Relaxed structures: Ag2InGaSeTe3

The In and Ag atoms of Ag2InGaSeTe3 were arranged in different patterns on the sites that they share. All patterns used one cell of 16 atoms with 6 of these sites, and the atoms and the lattice relaxed.

Ag2InGaSeTe3 (P1), P1 order with 67% unlike pairs, relaxed in r2SCAN (VASP):
16
Lattice="-6.8469 -3.1956 -0.0306 -3.9746 3.1831 -5.6632 2.8579 -6.3729 -5.6333" pbc="T T T"
Ag -3.164 -3.211 -10.513
Te -5.214 -4.963 -9.835
In -7.384 -3.323 -9.162
Se -2.649 -1.557 -8.45
Ga -4.552 -6.523 -7.813
Ga -4.545 -0.148 -7.812
Te 0.228 -4.785 -7.051
Te -6.611 -1.604 -7.082
Ag -1.954 -3.171 -6.463
Te -3.989 -4.945 -5.767
Te -3.981 1.431 -5.767
Ag -6.029 -3.214 -4.88
Te -1.232 -1.771 -4.171
In -3.402 -0.131 -3.499
Se -5.514 -1.559 -2.817
Ag -4.819 -3.174 -0.83

Ag2InGaSeTe3 (P1), P1 order with 67% unlike pairs, relaxed in PBEsol (VASP):
16
Lattice="-6.8238 -3.149 -0.0576 -3.9833 3.1358 -5.6201 2.8247 -6.2777 -5.5623" pbc="T T T"
Ag -3.193 -3.157 -10.418
Te -5.218 -4.883 -9.781
In -7.396 -3.277 -9.095
Se -2.67 -1.578 -8.373
Ga -4.57 -6.43 -7.752
Ga -4.562 -0.149 -7.752
Te -6.636 -1.578 -7.007
Te 0.18 -4.71 -6.949
Ag -1.975 -3.123 -6.397
Te -4.003 -4.838 -5.721
Te -3.995 1.443 -5.721
Ag -6.025 -3.161 -4.856
Te -1.226 -1.737 -4.161
In -3.405 -0.131 -3.475
Se -5.503 -1.581 -2.811
Ag -4.808 -3.126 -0.834

Ag2InGaSeTe3 (Cm), Cm order with 67% unlike pairs, relaxed in r2SCAN (VASP):
{"group": "Cm", "cell": {"a": 8.657, "b": 8.795, "c": 7.759, "beta": 123.68}, "sites": [["Ag", "4b", 0.1259, 0.2639, 0.2401], ["Ga", "2a", 0.1221, 0.5, 0.7603], ["In", "2a", 0.137, 0, 0.7568], ["Se", "2a", 0.0068, 0.5, 0.9866], ["Te", "2a", 0.491, 0.5, 0.0073], ["Te", "4b", 0.0076, 0.2635, 0.5079]]}

Ag2InGaSeTe3 (Cm), Cm order with 67% unlike pairs, relaxed in PBEsol (VASP):
{"group": "Cm", "cell": {"a": 8.642, "b": 8.774, "c": 7.635, "beta": 124.24}, "sites": [["Ag", "4b", 0.1379, 0.2631, 0.7601], ["Ga", "2a", 0.1409, 0.5, 0.24], ["In", "2a", 0.125, 0, 0.2427], ["Se", "2a", 0.2526, 0.5, 0.0065], ["Te", "2a", 0.2694, 0, 0.9885], ["Te", "4b", 0.2585, 0.2631, 0.4975]]}

Ag2InGaSeTe3 (Cm), Cm order with 50% unlike pairs, relaxed in PBEsol (VASP):
{"group": "Cm", "cell": {"a": 12.274, "b": 8.878, "c": 8.821, "beta": 90.6}, "sites": [["Ag", "2a", 0.2487, 0.5, 0.6237], ["Ag", "2a", 0.2551, 0, 0.1377], ["Ag", "4b", 0.0211, 0.2378, 0.3741], ["Ga", "2a", 0.2509, 0.5, 0.1167], ["Ga", "2a", 0.2534, 0, 0.6026], ["In", "4b", 0.4997, 0.2413, 0.8716], ["Se", "2a", 0.1338, 0.5, 0.8782], ["Se", "2a", 0.1399, 0, 0.3835], ["Te", "2a", 0.1324, 0.5, 0.3566], ["Te", "2a", 0.1392, 0, 0.8643], ["Te", "4b", 0.3748, 0.2454, 0.6079], ["Te", "4b", 0.3764, 0.2587, 0.1329]]}

Ag2InGaSeTe3 (P1), P1 order with 50% unlike pairs, relaxed in r2SCAN (VASP):
16
Lattice="-7.0069 -3.167 -0.0638 -4.1358 3.1109 -5.6976 2.8389 -6.2722 -5.552" pbc="T T T"
Ag -3.423 -3.179 -10.375
Te -5.533 -4.824 -9.825
Ag -7.727 -3.38 -9.088
Se -2.832 -1.561 -8.387
Ga -4.883 -6.356 -7.895
Ga -4.648 -0.255 -7.67
Te -6.877 -1.573 -7.184
Te 0.139 -4.726 -6.943
Ag -2.147 -3.17 -6.463
Te -4.145 1.485 -5.763
Te -4.108 -4.989 -5.699
In -6.187 -3.193 -5.006
Te -1.313 -1.797 -4.113
In -3.506 -0.058 -3.533
Se -5.648 -1.585 -2.856
Ag -4.897 -3.131 -0.765

Ag2InGaSeTe3 (P1), P1 order with 50% unlike pairs, relaxed in PBEsol (VASP):
16
Lattice="-6.935 -3.1426 -0.0535 -4.0816 3.0783 -5.6336 2.8152 -6.2186 -5.5061" pbc="T T T"
Ag -3.361 -3.183 -10.301
Te -5.475 -4.76 -9.738
Ag -7.645 -3.348 -8.98
Se -2.757 -1.603 -8.328
Ga -4.822 -6.296 -7.808
Ga -4.573 -0.283 -7.606
Te -6.823 -1.559 -7.117
Te 0.132 -4.676 -6.846
Ag -2.118 -3.14 -6.378
Te -4.086 1.482 -5.715
Te -4.034 -4.944 -5.619
In -6.118 -3.164 -4.945
Te -1.299 -1.797 -4.086
In -3.466 -0.055 -3.483
Se -5.585 -1.585 -2.791
Ag -4.85 -3.098 -0.746
